Relaxed structures: Au2Ge2BiSb

A uniaxial stress strained Au2Ge2BiSb along [001]. Positive strain is tensile. Indices refer to the conventional cell of the ordered crystal (Pm). On the hexagonal axes of the simpler crystal in which Sb and Bi aren't told apart, [001] is of the type <10-10>. The atoms and the rest of the lattice relaxed, so that the only stress is the imposed one.

Au2Ge2BiSb (Pm), relaxed in PBEsol (doubtful: the k-mesh, or the interpolation on it, may be too coarse):
{"group": "Pm", "cell": {"a": 4.966, "b": 4.03, "c": 6.681, "beta": 91.87}, "sites": [["Au", "1a", 0.0228, 0, 0.0075], ["Au", "1b", 0.0099, 0.5, 0.4934], ["Bi", "1b", 0.6729, 0.5, 0.8333], ["Ge", "1a", 0.2567, 0, 0.6612], ["Ge", "1b", 0.2841, 0.5, 0.1725], ["Sb", "1a", 0.6791, 0, 0.332]]}

Au2Ge2BiSb (Pm), relaxed in r2SCAN+SOC (doubtful: the k-mesh, or the interpolation on it, may be too coarse):
{"group": "Pm", "cell": {"a": 4.984, "b": 4.042, "c": 6.835, "beta": 91.76}, "sites": [["Au", "1a", 0.024, 0, 0.0069], ["Au", "1b", 0.0114, 0.5, 0.494], ["Bi", "1b", 0.6743, 0.5, 0.8305], ["Ge", "1a", 0.2447, 0, 0.6657], ["Ge", "1b", 0.2789, 0.5, 0.1759], ["Sb", "1a", 0.6921, 0, 0.327]]}

Au2Ge2BiSb (Pm), relaxed in HSE06 (doubtful: it relaxed to a cell whose proportions differ from the given one's by over 8%):
{"group": "Pm", "cell": {"a": 4.911, "b": 3.862, "c": 7.182, "beta": 91.79}, "sites": [["Au", "1a", 0.0249, 0, 0.9943], ["Au", "1b", 0.0069, 0.5, 0.5062], ["Bi", "1b", 0.6765, 0.5, 0.1684], ["Ge", "1a", 0.2517, 0, 0.3346], ["Ge", "1b", 0.2818, 0.5, 0.8209], ["Sb", "1a", 0.6837, 0, 0.6757]]}

Au2Ge2BiSb (Pm), relaxed in HSEsol (doubtful: it relaxed to a cell whose proportions differ from the given one's by over 8%):
{"group": "Pm", "cell": {"a": 4.863, "b": 3.826, "c": 7.096, "beta": 91.77}, "sites": [["Au", "1a", 0.0245, 0, 0.9944], ["Au", "1b", 0.0077, 0.5, 0.5061], ["Bi", "1b", 0.6758, 0.5, 0.1684], ["Ge", "1a", 0.2532, 0, 0.3345], ["Ge", "1b", 0.2814, 0.5, 0.8218], ["Sb", "1a", 0.6829, 0, 0.6748]]}

Au2Ge2BiSb (Pm), -1% uniaxial strain along [001], relaxed in r2SCAN (doubtful: the k-mesh, or the interpolation on it, may be too coarse):
{"group": "Pm", "cell": {"a": 5.034, "b": 4.049, "c": 6.68, "beta": 92.05}, "sites": [["Au", "1a", 0.0206, 0, 0.0077], ["Au", "1b", 0.0096, 0.5, 0.493], ["Bi", "1b", 0.6711, 0.5, 0.8325], ["Ge", "1a", 0.2587, 0, 0.6621], ["Ge", "1b", 0.2905, 0.5, 0.1739], ["Sb", "1a", 0.6749, 0, 0.3308]]}

Au2Ge2BiSb (Pm), -1% uniaxial strain along [001], relaxed in PBEsol (doubtful: the k-mesh, or the interpolation on it, may be too coarse):
{"group": "Pm", "cell": {"a": 4.983, "b": 4.046, "c": 6.616, "beta": 92.24}, "sites": [["Au", "1a", 0.0222, 0, 0.0078], ["Au", "1b", 0.01, 0.5, 0.4933], ["Bi", "1b", 0.6724, 0.5, 0.8336], ["Ge", "1a", 0.2579, 0, 0.6607], ["Ge", "1b", 0.2851, 0.5, 0.1718], ["Sb", "1a", 0.6778, 0, 0.3328]]}

Au2Ge2BiSb (Pm), -1% uniaxial strain along [001], relaxed in r2SCAN+SOC (doubtful: the k-mesh, or the interpolation on it, may be too coarse):
{"group": "Pm", "cell": {"a": 5.004, "b": 4.053, "c": 6.771, "beta": 92.03}, "sites": [["Au", "1a", 0.0237, 0, 0.0072], ["Au", "1b", 0.0111, 0.5, 0.4937], ["Bi", "1b", 0.6736, 0.5, 0.8311], ["Ge", "1a", 0.247, 0, 0.6646], ["Ge", "1b", 0.2805, 0.5, 0.1754], ["Sb", "1a", 0.6894, 0, 0.3279]]}

Au2Ge2BiSb (Pm), -1% uniaxial strain along [001], relaxed in HSE06 (doubtful: it relaxed to a cell whose proportions differ from the given one's by over 8%):
{"group": "Pm", "cell": {"a": 4.931, "b": 3.871, "c": 7.111, "beta": 91.54}, "sites": [["Au", "1a", 0.0239, 0, 0.994], ["Au", "1b", 0.007, 0.5, 0.5065], ["Bi", "1b", 0.6753, 0.5, 0.1675], ["Ge", "1a", 0.2549, 0, 0.3359], ["Ge", "1b", 0.2834, 0.5, 0.8221], ["Sb", "1a", 0.6809, 0, 0.674]]}

Au2Ge2BiSb (Pm), -1% uniaxial strain along [001], relaxed in HSEsol (doubtful: it relaxed to a cell whose proportions differ from the given one's by over 8%):
{"group": "Pm", "cell": {"a": 4.885, "b": 3.836, "c": 7.018, "beta": 91.51}, "sites": [["Au", "1a", 0.0236, 0, 0.9941], ["Au", "1b", 0.0076, 0.5, 0.5064], ["Bi", "1b", 0.6744, 0.5, 0.1674], ["Ge", "1a", 0.2562, 0, 0.3361], ["Ge", "1b", 0.2838, 0.5, 0.8228], ["Sb", "1a", 0.6797, 0, 0.6731]]}

Au2Ge2BiSb (Pm), -0.5% uniaxial strain along [001], relaxed in r2SCAN (doubtful: the k-mesh, or the interpolation on it, may be too coarse):
{"group": "Pm", "cell": {"a": 5.027, "b": 4.039, "c": 6.713, "beta": 91.85}, "sites": [["Au", "1a", 0.021, 0, 0.0076], ["Au", "1b", 0.0093, 0.5, 0.4931], ["Bi", "1b", 0.6711, 0.5, 0.8324], ["Ge", "1a", 0.2583, 0, 0.6623], ["Ge", "1b", 0.2905, 0.5, 0.1745], ["Sb", "1a", 0.6752, 0, 0.3302]]}

Au2Ge2BiSb (Pm), -0.5% uniaxial strain along [001], relaxed in PBEsol (doubtful: the k-mesh, or the interpolation on it, may be too coarse):
{"group": "Pm", "cell": {"a": 4.974, "b": 4.04, "c": 6.649, "beta": 92.08}, "sites": [["Au", "1a", 0.0224, 0, 0.0077], ["Au", "1b", 0.01, 0.5, 0.4934], ["Bi", "1b", 0.6727, 0.5, 0.8335], ["Ge", "1a", 0.2572, 0, 0.661], ["Ge", "1b", 0.2845, 0.5, 0.1721], ["Sb", "1a", 0.6786, 0, 0.3323]]}

Au2Ge2BiSb (Pm), -0.5% uniaxial strain along [001], relaxed in r2SCAN+SOC (doubtful: the k-mesh, or the interpolation on it, may be too coarse):
{"group": "Pm", "cell": {"a": 4.994, "b": 4.047, "c": 6.805, "beta": 91.87}, "sites": [["Au", "1a", 0.0239, 0, 0.007], ["Au", "1b", 0.0113, 0.5, 0.4939], ["Bi", "1b", 0.674, 0.5, 0.8308], ["Ge", "1a", 0.2458, 0, 0.6651], ["Ge", "1b", 0.2796, 0.5, 0.1757], ["Sb", "1a", 0.6909, 0, 0.3274]]}

Au2Ge2BiSb (Pm), -0.5% uniaxial strain along [001], relaxed in HSE06 (doubtful: it relaxed to a cell whose proportions differ from the given one's by over 8%):
{"group": "Pm", "cell": {"a": 4.921, "b": 3.865, "c": 7.147, "beta": 91.7}, "sites": [["Au", "1a", 0.0245, 0, 0.9941], ["Au", "1b", 0.0069, 0.5, 0.5063], ["Bi", "1b", 0.6759, 0.5, 0.1679], ["Ge", "1a", 0.2531, 0, 0.3353], ["Ge", "1b", 0.2827, 0.5, 0.8215], ["Sb", "1a", 0.6823, 0, 0.6748]]}

Au2Ge2BiSb (Pm), -0.5% uniaxial strain along [001], relaxed in HSEsol (doubtful: it relaxed to a cell whose proportions differ from the given one's by over 8%):
{"group": "Pm", "cell": {"a": 4.875, "b": 3.83, "c": 7.054, "beta": 91.63}, "sites": [["Au", "1a", 0.024, 0, 0.9942], ["Au", "1b", 0.0078, 0.5, 0.5063], ["Bi", "1b", 0.675, 0.5, 0.168], ["Ge", "1a", 0.2547, 0, 0.3352], ["Ge", "1b", 0.2826, 0.5, 0.8225], ["Sb", "1a", 0.6813, 0, 0.6738]]}

Au2Ge2BiSb (Pm), +0.5% uniaxial strain along [001], relaxed in r2SCAN (doubtful: the k-mesh, or the interpolation on it, may be too coarse):
{"group": "Pm", "cell": {"a": 5.007, "b": 4.023, "c": 6.78, "beta": 91.45}, "sites": [["Au", "1a", 0.0212, 0, 0.0073], ["Au", "1b", 0.0094, 0.5, 0.4934], ["Bi", "1b", 0.6711, 0.5, 0.8321], ["Ge", "1a", 0.2578, 0, 0.6628], ["Ge", "1b", 0.2894, 0.5, 0.1749], ["Sb", "1a", 0.6764, 0, 0.3296]]}

Au2Ge2BiSb (Pm), +0.5% uniaxial strain along [001], relaxed in PBEsol (doubtful: the k-mesh, or the interpolation on it, may be too coarse):
{"group": "Pm", "cell": {"a": 4.957, "b": 4.023, "c": 6.715, "beta": 91.71}, "sites": [["Au", "1a", 0.0228, 0, 0.0074], ["Au", "1b", 0.01, 0.5, 0.4937], ["Bi", "1b", 0.6732, 0.5, 0.8332], ["Ge", "1a", 0.256, 0, 0.6616], ["Ge", "1b", 0.2832, 0.5, 0.1728], ["Sb", "1a", 0.6802, 0, 0.3313]]}

Au2Ge2BiSb (Pm), +0.5% uniaxial strain along [001], relaxed in r2SCAN+SOC (doubtful: the k-mesh, or the interpolation on it, may be too coarse):
{"group": "Pm", "cell": {"a": 4.971, "b": 4.038, "c": 6.873, "beta": 91.68}, "sites": [["Au", "1a", 0.024, 0, 0.0068], ["Au", "1b", 0.0119, 0.5, 0.4942], ["Bi", "1b", 0.6749, 0.5, 0.8297], ["Ge", "1a", 0.2427, 0, 0.667], ["Ge", "1b", 0.2774, 0.5, 0.1763], ["Sb", "1a", 0.6945, 0, 0.326]]}

Au2Ge2BiSb (Pm), +0.5% uniaxial strain along [001], relaxed in HSE06 (doubtful: it relaxed to a cell whose proportions differ from the given one's by over 8%):
{"group": "Pm", "cell": {"a": 4.901, "b": 3.856, "c": 7.219, "beta": 91.87}, "sites": [["Au", "1a", 0.0255, 0, 0.9944], ["Au", "1b", 0.0065, 0.5, 0.506], ["Bi", "1b", 0.6771, 0.5, 0.1688], ["Ge", "1a", 0.2501, 0, 0.334], ["Ge", "1b", 0.2812, 0.5, 0.8199], ["Sb", "1a", 0.685, 0, 0.6769]]}

Au2Ge2BiSb (Pm), +0.5% uniaxial strain along [001], relaxed in HSEsol (doubtful: it relaxed to a cell whose proportions differ from the given one's by over 8%):
{"group": "Pm", "cell": {"a": 4.855, "b": 3.822, "c": 7.125, "beta": 91.83}, "sites": [["Au", "1a", 0.0249, 0, 0.9946], ["Au", "1b", 0.0076, 0.5, 0.5059], ["Bi", "1b", 0.6759, 0.5, 0.1687], ["Ge", "1a", 0.2523, 0, 0.3343], ["Ge", "1b", 0.2808, 0.5, 0.8213], ["Sb", "1a", 0.6839, 0, 0.6753]]}

Au2Ge2BiSb (Pm), +1% uniaxial strain along [001], relaxed in r2SCAN (doubtful: the k-mesh, or the interpolation on it, may be too coarse):
{"group": "Pm", "cell": {"a": 5.001, "b": 4.012, "c": 6.813, "beta": 91.22}, "sites": [["Au", "1a", 0.0214, 0, 0.0071], ["Au", "1b", 0.0094, 0.5, 0.4935], ["Bi", "1b", 0.6712, 0.5, 0.832], ["Ge", "1a", 0.2576, 0, 0.6631], ["Ge", "1b", 0.2888, 0.5, 0.1751], ["Sb", "1a", 0.6771, 0, 0.3292]]}

Au2Ge2BiSb (Pm), +1% uniaxial strain along [001], relaxed in PBEsol (doubtful: the k-mesh, or the interpolation on it, may be too coarse):
{"group": "Pm", "cell": {"a": 4.951, "b": 4.012, "c": 6.748, "beta": 91.47}, "sites": [["Au", "1a", 0.0234, 0, 0.007], ["Au", "1b", 0.0098, 0.5, 0.4938], ["Bi", "1b", 0.6732, 0.5, 0.8332], ["Ge", "1a", 0.2557, 0, 0.6618], ["Ge", "1b", 0.2826, 0.5, 0.1733], ["Sb", "1a", 0.6806, 0, 0.3309]]}

Au2Ge2BiSb (Pm), +1% uniaxial strain along [001], relaxed in r2SCAN+SOC (doubtful: the k-mesh, or the interpolation on it, may be too coarse):
{"group": "Pm", "cell": {"a": 4.959, "b": 4.035, "c": 6.907, "beta": 91.6}, "sites": [["Au", "1a", 0.0243, 0, 0.0066], ["Au", "1b", 0.0121, 0.5, 0.4944], ["Bi", "1b", 0.6755, 0.5, 0.8291], ["Ge", "1a", 0.2409, 0, 0.6679], ["Ge", "1b", 0.2761, 0.5, 0.1768], ["Sb", "1a", 0.6965, 0, 0.3251]]}

Au2Ge2BiSb (Pm), +1% uniaxial strain along [001], relaxed in HSE06 (doubtful: it relaxed to a cell whose proportions differ from the given one's by over 8%):
{"group": "Pm", "cell": {"a": 4.891, "b": 3.853, "c": 7.255, "beta": 91.94}, "sites": [["Au", "1a", 0.0262, 0, 0.9946], ["Au", "1b", 0.0064, 0.5, 0.5058], ["Bi", "1b", 0.6776, 0.5, 0.1693], ["Ge", "1a", 0.2482, 0, 0.3332], ["Ge", "1b", 0.2803, 0.5, 0.819], ["Sb", "1a", 0.6866, 0, 0.6781]]}

Au2Ge2BiSb (Pm), +1% uniaxial strain along [001], relaxed in HSEsol (doubtful: it relaxed to a cell whose proportions differ from the given one's by over 8%):
{"group": "Pm", "cell": {"a": 4.846, "b": 3.818, "c": 7.161, "beta": 91.93}, "sites": [["Au", "1a", 0.0253, 0, 0.9947], ["Au", "1b", 0.0074, 0.5, 0.5057], ["Bi", "1b", 0.6764, 0.5, 0.1691], ["Ge", "1a", 0.2509, 0, 0.3336], ["Ge", "1b", 0.2802, 0.5, 0.8205], ["Sb", "1a", 0.6851, 0, 0.6763]]}

Au2Ge2BiSb (Pm), +1% uniaxial strain along [001], other dimensions held, relaxed in r2SCAN (doubtful: the k-mesh, or the interpolation on it, may be too coarse):
{"group": "Pm", "cell": {"a": 5.012, "b": 4.034, "c": 6.814, "beta": 91.67}, "sites": [["Au", "1a", 0.0212, 0, 0.0072], ["Au", "1b", 0.0097, 0.5, 0.4936], ["Bi", "1b", 0.672, 0.5, 0.8314], ["Ge", "1a", 0.255, 0, 0.6643], ["Ge", "1b", 0.2884, 0.5, 0.1755], ["Sb", "1a", 0.6792, 0, 0.3279]]}

Au2Ge2BiSb (Pm), +1% uniaxial strain along [001], other dimensions held, relaxed in PBEsol (doubtful: the k-mesh, or the interpolation on it, may be too coarse):
{"group": "Pm", "cell": {"a": 4.965, "b": 4.032, "c": 6.748, "beta": 91.9}, "sites": [["Au", "1a", 0.0233, 0, 0.007], ["Au", "1b", 0.0101, 0.5, 0.4941], ["Bi", "1b", 0.674, 0.5, 0.8327], ["Ge", "1a", 0.2537, 0, 0.6625], ["Ge", "1b", 0.2815, 0.5, 0.1735], ["Sb", "1a", 0.6828, 0, 0.3301]]}

Au2Ge2BiSb (Pm), +1% uniaxial strain along [001], other dimensions held, relaxed in r2SCAN+SOC (doubtful: the k-mesh, or the interpolation on it, may be too coarse):
{"group": "Pm", "cell": {"a": 4.98, "b": 4.044, "c": 6.907, "beta": 91.77}, "sites": [["Au", "1a", 0.0241, 0, 0.0066], ["Au", "1b", 0.0123, 0.5, 0.4946], ["Bi", "1b", 0.6764, 0.5, 0.8288], ["Ge", "1a", 0.2392, 0, 0.6685], ["Ge", "1b", 0.2745, 0.5, 0.1767], ["Sb", "1a", 0.699, 0, 0.3248]]}

Au2Ge2BiSb (Pm), +1% uniaxial strain along [001], other dimensions held, relaxed in HSE06 (doubtful: it relaxed to a cell whose proportions differ from the given one's by over 8%):
{"group": "Pm", "cell": {"a": 4.912, "b": 3.859, "c": 7.255, "beta": 91.79}, "sites": [["Au", "1a", 0.0256, 0, 0.9945], ["Au", "1b", 0.0066, 0.5, 0.5057], ["Bi", "1b", 0.6787, 0.5, 0.1698], ["Ge", "1a", 0.2467, 0, 0.3324], ["Ge", "1b", 0.2792, 0.5, 0.8189], ["Sb", "1a", 0.6886, 0, 0.6788]]}

Au2Ge2BiSb (Pm), +1% uniaxial strain along [001], other dimensions held, relaxed in HSEsol (doubtful: it relaxed to a cell whose proportions differ from the given one's by over 8%):
{"group": "Pm", "cell": {"a": 4.861, "b": 3.829, "c": 7.161, "beta": 91.74}, "sites": [["Au", "1a", 0.0249, 0, 0.9945], ["Au", "1b", 0.0076, 0.5, 0.5057], ["Bi", "1b", 0.6774, 0.5, 0.1695], ["Ge", "1a", 0.2496, 0, 0.333], ["Ge", "1b", 0.2792, 0.5, 0.8204], ["Sb", "1a", 0.6866, 0, 0.6768]]}
